Crystal record: NiFe8Pt3 (P2/m)

NiFe8Pt3 was derived from MnFe8Pt3 (P2/m; itself made from Fe3Pt by substitution) by replacing Mn by Ni.

Method
We optimised the atoms and lattice with plane-wave PBEsol, keeping the symmetry. For comparison we relaxed it with the hybrid HSE06.

Computing times, on virtual CPUs of a shared AMD EPYC server
Method | k-points | One run
PBEsol | 6×8×4 | 2.5 min on 2 CPUs
HISS | 6×8×4 | 2.4 min on 16 CPUs
HSE06 | 6×8×4 | 3.4 min on 16 CPUs
PBEsol+DMFT (w2dynamics) | 10×8×4 | not given
One run is the wall time to compute the 12-atom cell from scratch, at fixed geometry with those k-points, plus any analysis of its bands, orbitals and charges, which differs between methods. DMFT's k-points and times are for primitive cells, which can have fewer atoms, and one run covers its bands and all the iterations of its loop.

HSE06 tends to make a metal's bands too wide and its moments too large, so a GGA is often nearer to measurement. Bulk NiFe8Pt3 was computed with parallel spins. At its relaxed geometry under PBEsol, the lower of two antiparallel starts ends within 15 meV per magnetic atom, so the true order is left open.

Structure
The crystal is monoclinic (P2/m). Its primitive cell in JSON:
{"lattice_angstrom": [[5.172, 0.0, 0.0024], [0.0, 3.6599, 0.0], [-2.5831, 0.0, 7.8027]], "species": ["Ni", "Fe", "Fe", "Fe", "Fe", "Fe", "Fe", "Fe", "Fe", "Pt", "Pt", "Pt"], "fractional": [[0.0, 0.5, 0.5], [0.3357, 0.0, 0.6645], [0.5, 0.5, 0.5], [0.6843, 0.5, 0.8401], [0.6643, 0.0, 0.3355], [0.8236, 0.5, 0.1763], [0.0, 0.0, 0.0], [0.1764, 0.5, 0.8237], [0.3157, 0.5, 0.1599], [0.8385, 0.0, 0.6653], [0.1615, 0.0, 0.3347], [0.5, 0.0, 0.0]]}

Properties
Formation energy (eV/atom): PBEsol gives −0.070, HSE06 gives −0.370
Spin moment per atom (μB): PBEsol gives 1.87, HSE06 gives 2.28
Volume per atom (Å³): PBEsol gives 12.31, HSE06 gives 13.52
Bulk modulus (GPa): PBEsol gives 195

It has no band gap in PBEsol, and the states at the Fermi level are mainly Fe d. It has none in HISS or HSE06 either. The machine-learned potential PET-OMat-S disagrees on the bulk modulus, giving 137 GPa. Dynamical mean-field theory (PBEsol+DMFT in w2dynamics; U = 6.6 eV and J = 0.82 eV on Fe d; U = 8.5 eV and J = 0.93 eV on Ni d) describes the paramagnet at 600 K. Such results depend on U and J. The paramagnet is a bad metal, in which d electrons of Fe scatter too strongly to form quasiparticles, so it has no mass enhancement. It has unscreened d moments of up to 2.2 μB.

Stability
At 0 K, PBEsol finds no imaginary vibration at the zone centre.